Relaxed structures: Ga4P3As

In Ga4P3As, every P atom was replaced by N or Sb. Each began in the structure of Ga4P3As, and the atoms and the lattice relaxed within its symmetry.

Ga4N3As (R3m), relaxed in PBEsol (VASP):
{"group": "R3m", "cell": {"a": 3.325, "c": 34.339}, "sites": [["As", "3a", 0, 0, 0.5594], ["Ga", "3a", 0, 0, 0.0054], ["Ga", "3a", 0, 0, 0.2651], ["Ga", "3a", 0, 0, 0.4868], ["Ga", "3a", 0, 0, 0.7461], ["N", "3a", 0, 0, 0.0623], ["N", "3a", 0, 0, 0.3212], ["N", "3a", 0, 0, 0.8037]]}
